Relaxed structures: ErMn2Si2

In ErMn2Si2, every Er atom was replaced by Sc or Lu. Each began in the structure of ErMn2Si2, and the atoms and the lattice relaxed within its symmetry.

ErMn2Si2 (I4/mmm), spin-polarized, relaxed in r2SCAN:
{"group": "I4/mmm", "cell": {"a": 3.877, "c": 10.426}, "sites": [["Er", "2a", 0, 0, 0], ["Mn", "4d", 0, 0.5, 0.25], ["Si", "4e", 0, 0, 0.3826]]}

ErMn2Si2 (I4/mmm), spin-polarized, relaxed in HSE06 (doubtful):
{"group": "I4/mmm", "cell": {"a": 4.128, "c": 10.797}, "sites": [["Er", "2a", 0, 0, 0], ["Mn", "4d", 0, 0.5, 0.25], ["Si", "4e", 0, 0, 0.3902]]}

ScMn2Si2 (I4/mmm), spin-polarized, relaxed in HSE06 (doubtful):
{"group": "I4/mmm", "cell": {"a": 3.917, "c": 10.857}, "sites": [["Mn", "4d", 0, 0.5, 0.25], ["Sc", "2a", 0, 0, 0], ["Si", "4e", 0, 0, 0.395]]}

LuMn2Si2 (I4/mmm), spin-polarized, relaxed in PBEsol:
{"group": "I4/mmm", "cell": {"a": 3.793, "c": 10.157}, "sites": [["Lu", "2a", 0, 0, 0], ["Mn", "4d", 0, 0.5, 0.25], ["Si", "4e", 0, 0, 0.3818]]}

ScMn2Si2 (I4/mmm), held on the lattice of ErMn2Si2, spin-polarized, relaxed in PBEsol:
{"group": "I4/mmm", "cell": {"a": 3.833, "c": 10.201}, "sites": [["Mn", "4d", 0, 0.5, 0.25], ["Sc", "2a", 0, 0, 0], ["Si", "4e", 0, 0, 0.3825]]}

ScMn2Si2 (I4/mmm), held on the lattice of ErMn2Si2, spin-polarized, relaxed in r2SCAN (doubtful):
{"group": "I4/mmm", "cell": {"a": 3.878, "c": 10.426}, "sites": [["Mn", "4d", 0, 0.5, 0.25], ["Sc", "2a", 0, 0, 0], ["Si", "4e", 0, 0, 0.3863]]}
